Relaxed structures: Cr31Sb

A second Sb atom was put on Cr sites at different distances from the first, in Sb-doped Cr. All runs used one cell of 32 atoms, in which the atoms and the lattice relaxed.

Cr31Sb (I-4m2), relaxed in r2SCAN:
{"group": "I-4m2", "cell": {"a": 9.055, "c": 9.144}, "sites": [["Cr", "2b", 0, 0, 0.5], ["Cr", "2c", 0, 0.5, 0.25], ["Cr", "2d", 0, 0.5, 0.75], ["Cr", "4e", 0, 0, 0.269], ["Cr", "4f", 0, 0.5, 0.0012], ["Cr", "8i", 0, 0.2518, 0.3755], ["Cr", "8i", 0, 0.2575, 0.8714], ["Cr", "16j", 0.1252, 0.251, 0.6242], ["Cr", "16j", 0.1267, 0.2534, 0.1252], ["Sb", "2a", 0, 0, 0]]}

Cr31Sb (I-4m2), relaxed in PBEsol:
{"group": "I-4m2", "cell": {"a": 9.014, "c": 9.1}, "sites": [["Cr", "2b", 0, 0, 0.5], ["Cr", "2c", 0, 0.5, 0.25], ["Cr", "2d", 0, 0.5, 0.75], ["Cr", "4e", 0, 0, 0.2686], ["Cr", "4f", 0, 0.5, 0.0012], ["Cr", "8i", 0, 0.2519, 0.3755], ["Cr", "8i", 0, 0.2576, 0.8714], ["Cr", "16j", 0.125, 0.2508, 0.6243], ["Cr", "16j", 0.1266, 0.2536, 0.1251], ["Sb", "2a", 0, 0, 0]]}

Cr15Sb (Immm), close pair, relaxed in r2SCAN:
{"group": "Immm", "cell": {"a": 9.056, "b": 9.122, "c": 9.315}, "sites": [["Cr", "4e", 0.2379, 0, 0], ["Cr", "4f", 0.2445, 0, 0.5], ["Cr", "4i", 0, 0, 0.1269], ["Cr", "4i", 0, 0, 0.374], ["Cr", "4j", 0, 0.5, 0.103], ["Cr", "8l", 0, 0.2403, 0.2458], ["Cr", "8n", 0.1266, 0.2464, 0], ["Cr", "8n", 0.129, 0.241, 0.5], ["Cr", "16o", 0.2473, 0.1275, 0.2508], ["Sb", "4j", 0, 0.5, 0.3596]]}

Cr15Sb (Immm), close pair, relaxed in PBEsol:
{"group": "Immm", "cell": {"a": 9.017, "b": 9.075, "c": 9.271}, "sites": [["Cr", "4e", 0.2382, 0, 0], ["Cr", "4f", 0.2445, 0, 0.5], ["Cr", "4i", 0, 0, 0.1264], ["Cr", "4i", 0, 0, 0.3744], ["Cr", "4j", 0, 0.5, 0.1035], ["Cr", "8l", 0, 0.2402, 0.2458], ["Cr", "8n", 0.126, 0.2469, 0], ["Cr", "8n", 0.1285, 0.2409, 0.5], ["Cr", "16o", 0.2469, 0.1272, 0.2508], ["Sb", "4j", 0, 0.5, 0.3595]]}

Cr15Sb (Cm), middle pair, relaxed in r2SCAN:
{"group": "Cm", "cell": {"a": 12.964, "b": 9.129, "c": 9.131, "beta": 134.75}, "sites": [["Cr", "2a", 0.0022, 0, 0.998], ["Cr", "2a", 0.0035, 0, 0.5125], ["Cr", "2a", 0.1072, 0.5, 0.8367], ["Cr", "2a", 0.1243, 0, 0.8759], ["Cr", "2a", 0.1301, 0.5, 0.3871], ["Cr", "2a", 0.1401, 0, 0.3899], ["Cr", "2a", 0.3688, 0, 0.6112], ["Cr", "2a", 0.3724, 0, 0.1305], ["Cr", "2a", 0.3764, 0.5, 0.6289], ["Cr", "2a", 0.4997, 0, 0.4971], ["Cr", "4b", 0.0002, 0.2518, 0.3774], ["Cr", "4b", 0.0004, 0.248, 0.6244], ["Cr", "4b", 0.0011, 0.243, 0.1282], ["Cr", "4b", 0.2422, 0.131, 0.7432], ["Cr", "4b", 0.2473, 0.2419, 0.9972], ["Cr", "4b", 0.2493, 0.3727, 0.7456], ["Cr", "4b", 0.2505, 0.2514, 0.5006], ["Cr", "4b", 0.2519, 0.125, 0.2516], ["Cr", "4b", 0.2584, 0.3651, 0.2653], ["Cr", "4b", 0.4992, 0.2598, 0.8687], ["Sb", "2a", 0.002, 0.5, 0.0006], ["Sb", "2a", 0.3723, 0.5, 0.127]]}

Cr15Sb (Cm), middle pair, relaxed in PBEsol:
{"group": "Cm", "cell": {"a": 12.889, "b": 9.09, "c": 9.086, "beta": 134.72}, "sites": [["Cr", "2a", 0.0019, 0, 0.9975], ["Cr", "2a", 0.0036, 0, 0.5123], ["Cr", "2a", 0.1071, 0.5, 0.8367], ["Cr", "2a", 0.1241, 0, 0.8759], ["Cr", "2a", 0.1297, 0.5, 0.3868], ["Cr", "2a", 0.1399, 0, 0.3892], ["Cr", "2a", 0.3693, 0, 0.6118], ["Cr", "2a", 0.3729, 0, 0.1309], ["Cr", "2a", 0.3759, 0.5, 0.6284], ["Cr", "2a", 0.4995, 0, 0.4966], ["Cr", "4b", 0, 0.2521, 0.3772], ["Cr", "4b", 0.0004, 0.2481, 0.6244], ["Cr", "4b", 0.001, 0.2434, 0.1282], ["Cr", "4b", 0.2421, 0.1299, 0.743], ["Cr", "4b", 0.2473, 0.2419, 0.9972], ["Cr", "4b", 0.2493, 0.3736, 0.7454], ["Cr", "4b", 0.2506, 0.2513, 0.5007], ["Cr", "4b", 0.2518, 0.1241, 0.2517], ["Cr", "4b", 0.2591, 0.3662, 0.2662], ["Cr", "4b", 0.4992, 0.2598, 0.8692], ["Sb", "2a", 0.0024, 0.5, 0.0009], ["Sb", "2a", 0.3722, 0.5, 0.1268]]}

Cr15Sb (I41/amd), far pair, relaxed in r2SCAN:
{"group": "I4_1/amd", "origin": 2, "cell": {"a": 9.1, "c": 9.264}, "sites": [["Cr", "4b", 0, 0.25, 0.375], ["Cr", "8c", 0, 0, 0], ["Cr", "8d", 0, 0, 0.5], ["Cr", "8e", 0, 0.25, 0.1426], ["Cr", "32i", 0.1275, 0.0024, 0.2511], ["Sb", "4a", 0, 0.25, 0.875]]}

Cr15Sb (I41/amd), far pair, relaxed in PBEsol:
{"group": "I4_1/amd", "origin": 2, "cell": {"a": 9.061, "c": 9.214}, "sites": [["Cr", "4b", 0, 0.25, 0.375], ["Cr", "8c", 0, 0, 0], ["Cr", "8d", 0, 0, 0.5], ["Cr", "8e", 0, 0.25, 0.1423], ["Cr", "32i", 0.127, 0.003, 0.2509], ["Sb", "4a", 0, 0.25, 0.875]]}
